Relaxed structures: Cr2ZnN

In Cr2ZnN, a fraction x of the Cr atoms was replaced by Hf. Every composition used one cell of 16 atoms with 8 of these sites, and the atoms and the lattice relaxed.

Cr2ZnN (Cmcm), relaxed in r2SCAN:
{"group": "Cmcm", "cell": {"a": 2.742, "b": 4.739, "c": 13.027}, "sites": [["Cr", "8f", 0, 0.3342, 0.5853], ["N", "4a", 0, 0, 0], ["Zn", "4c", 0, 0.3326, 0.25]]}

Cr2ZnN (Cmcm), relaxed in PBEsol:
{"group": "Cmcm", "cell": {"a": 2.754, "b": 4.768, "c": 12.807}, "sites": [["Cr", "8f", 0, 0.3334, 0.5835], ["N", "4a", 0, 0, 0], ["Zn", "4c", 0, 0.3333, 0.25]]}

HfCr3Zn2N2 (Cm), spin-polarized, relaxed in PBEsol:
{"group": "Cm", "cell": {"a": 25.986, "b": 2.921, "c": 5.104, "beta": 101.06}, "sites": [["Cr", "2a", 0.0402, 0, 0.3762], ["Cr", "2a", 0.0408, 0.5, 0.8669], ["Cr", "2a", 0.2134, 0, 0.5541], ["Cr", "2a", 0.2875, 0.5, 0.4577], ["Cr", "2a", 0.2959, 0, 0.9577], ["Cr", "2a", 0.463, 0.5, 0.6275], ["Hf", "2a", 0.2031, 0.5, 0.0378], ["Hf", "2a", 0.4522, 0, 0.1135], ["N", "2a", 0.0025, 0.5, 0.503], ["N", "2a", 0.0054, 0, 0.9987], ["N", "2a", 0.2542, 0, 0.2544], ["N", "2a", 0.2551, 0.5, 0.757], ["Zn", "2a", 0.1195, 0, 0.7565], ["Zn", "2a", 0.1239, 0.5, 0.3295], ["Zn", "2a", 0.3703, 0.5, 0.2422], ["Zn", "2a", 0.373, 0, 0.6674]]}

Hf5Cr3Zn4N4 (Cm), spin-polarized, relaxed in PBEsol (doubtful: the cells may differ in a second way, such as a distortion that only some of them made, so their differences needn't come from the stated change):
{"group": "Cm", "cell": {"a": 25.914, "b": 3.101, "c": 5.331, "beta": 94.49}, "sites": [["Cr", "2a", 0.0343, 0.5, 0.9615], ["Cr", "2a", 0.2891, 0.5, 0.3582], ["Cr", "2a", 0.4628, 0, 0.2533], ["Hf", "2a", 0.0444, 0, 0.4599], ["Hf", "2a", 0.205, 0, 0.4971], ["Hf", "2a", 0.209, 0.5, 0.996], ["Hf", "2a", 0.3076, 0, 0.8751], ["Hf", "2a", 0.4468, 0.5, 0.7537], ["N", "2a", 0.256, 0, 0.187], ["N", "2a", 0.2565, 0.5, 0.6795], ["N", "2a", 0.4974, 0, 0.6114], ["N", "2a", 0.4984, 0.5, 0.1029], ["Zn", "2a", 0.1186, 0, 0.8687], ["Zn", "2a", 0.1219, 0.5, 0.2689], ["Zn", "2a", 0.3698, 0, 0.4854], ["Zn", "2a", 0.3824, 0.5, 0.1416]]}

Hf7CrZn4N4 (Cm), spin-polarized, relaxed in PBEsol:
{"group": "Cm", "cell": {"a": 27.417, "b": 3.173, "c": 5.489, "beta": 100.99}, "sites": [["Cr", "2a", 0.4617, 0, 0.8085], ["Hf", "2a", 0.0401, 0, 0.7123], ["Hf", "2a", 0.0413, 0.5, 0.2105], ["Hf", "2a", 0.2056, 0.5, 0.3641], ["Hf", "2a", 0.2058, 0, 0.8678], ["Hf", "2a", 0.2958, 0, 0.6173], ["Hf", "2a", 0.3003, 0.5, 0.1243], ["Hf", "2a", 0.4493, 0.5, 0.2876], ["N", "2a", 0.2514, 0.5, 0.7467], ["N", "2a", 0.2524, 0, 0.2404], ["N", "2a", 0.4951, 0, 0.5017], ["N", "2a", 0.4954, 0.5, 0.0007], ["Zn", "2a", 0.1233, 0.5, 0.9524], ["Zn", "2a", 0.1234, 0, 0.4576], ["Zn", "2a", 0.3778, 0, 0.9957], ["Zn", "2a", 0.3812, 0.5, 0.6126]]}

Hf2ZnN (Cmcm), relaxed in r2SCAN:
{"group": "Cmcm", "cell": {"a": 3.22, "b": 5.581, "c": 13.828}, "sites": [["Hf", "8f", 0, 0.3334, 0.5894], ["N", "4a", 0, 0, 0], ["Zn", "4c", 0, 0.3335, 0.25]]}

Hf2ZnN (Cmcm), relaxed in PBEsol:
{"group": "Cmcm", "cell": {"a": 3.2, "b": 5.547, "c": 13.757}, "sites": [["Hf", "8f", 0, 0.3333, 0.5892], ["N", "4a", 0, 0, 0], ["Zn", "4c", 0, 0.3335, 0.25]]}
